Crystal record: Rb3InP2 (Ibam)

This crystal was modelled from K3InP2 (Ibam) by replacing K by Rb.

Our DFT code relaxed the cell in r2SCAN, with our DFT code's soft PAW datasets, plane waves to 500 eV, Gaussian smearing of 0.02 eV. That geometry also served for the hybrid HSE06 (our DFT code). A copy was also relaxed with PBEsol (our DFT code) and the machine-learned potential MACE-MPA-0.

Computing times, on virtual CPUs of a shared AMD EPYC server
Method | k-points | One run
r2SCAN (our DFT code) | 5×5×5 | 89 s on 1 CPU
PBEsol (our DFT code) | 5×5×5 | 47 s on 1 CPU
r2SCAN+D4+SOC (our DFT code) | 5×5×5 | 1.7 min on 2 CPUs
HLE17 (VASP) | 5×5×5 | not given
HSE06 (our DFT code) | 3×3×3 | 43 s on 2 CPUs
sX-LDA (VASP) | 3×3×3 | not given
MACE-MPA-0 | n/a | under 1 s on 1 CPU
One run is the wall time to compute the 12-atom cell from scratch, at fixed geometry with those k-points, plus any analysis of its bands, orbitals and charges, which differs between methods.

The formation energy's elemental references include orthorhombic P.

The crystal is orthorhombic (Ibam). Its primitive cell in fractional coordinates:
a, b, c = 9.173, 9.173, 9.173 Å; α, β, γ = 128.22°, 70.57°, 135.55°
P 0.093 0.6803 0.7733
P 0.907 0.3197 0.2267
P 0.407 0.1803 0.5873
P 0.593 0.8197 0.4127
Rb 0.75 0.75 0
Rb 0.25 0.25 0
Rb 0.8188 0.707 0.5258
Rb 0.1812 0.293 0.4742
Rb 0.6812 0.207 0.8882
Rb 0.3188 0.793 0.1118
In 0.75 0.25 0.5
In 0.25 0.75 0.5

At 0 K, r2SCAN finds no imaginary vibration at the zone centre.

Band gap (eV): r2SCAN gives 0.93, HSE06 gives 1.26, PBEsol gives 0.56
Formation energy (eV/atom): r2SCAN gives −0.505, PBEsol gives −0.363, MACE-MPA-0 gives −0.352
Volume per atom (Å³): r2SCAN gives 34.68, PBEsol gives 33.68, MACE-MPA-0 gives 35.43
Bulk modulus (GPa): PBEsol gives 18, MACE-MPA-0 gives 17
Harmonic-mean electron mass (m_e): r2SCAN gives 0.183, PBEsol gives 0.143
Harmonic-mean hole mass (m_e): r2SCAN gives 1.54, PBEsol gives 1.44

In r2SCAN the gap is direct; the valence edge is mainly P p; the conduction edge is mainly Rb s and P s.